Computed properties of GaNbS2Se2 (Pm)

This crystal was modelled from GaVS2Se2 (Pm; itself made from SnSe2 by substitution) by replacing V by Nb.

How was it computed?
PBE+D3(BJ): plane-wave DFT (GPAW), gave the structure

Computing times, on virtual CPUs of a shared server
Method | k-points | One run
PBE+D3(BJ) (GPAW) | 7×11×6 | 2 min on 4 CPUs
r2SCAN+rVV10 (VASP) | 7×11×6 | not given
One run is the wall time to compute the 6-atom cell from scratch, at fixed geometry with those k-points, plus any analysis of its bands, orbitals and charges, which differs between methods.

The formation energy's elemental references include the S8 molecule.

Where are the atoms?
data_GaNbS2Se2
_symmetry_space_group_name_H-M 'Pm'
_symmetry_Int_Tables_number 6
_cell_length_a 5.781
_cell_length_b 3.474
_cell_length_c 6.449
_cell_angle_alpha 90
_cell_angle_beta 93.8
_cell_angle_gamma 90
loop_
_atom_site_label
_atom_site_fract_x
_atom_site_fract_y
_atom_site_fract_z
S1 0.7288 0 0.3421
S2 0.7674 0.5 0.8337
Nb1 0.9491 0.5 0.5118
Ga1 0.0459 0 0.9648
Se1 0.2363 0.5 0.1945
Se2 0.2725 0 0.6532

Nb has 3 S at 2.38 to 2.39 and 3 Se at 2.67 to 2.72 Å; Ga has 2 S at 2.48 and 3 Se at 2.47 to 2.49 Å.

What does the calculation predict?
Property | PBE+D3(BJ)
Formation energy (eV/atom) | −0.676
Volume per atom (Å³) | 21.54

It has no band gap in PBE+D3(BJ).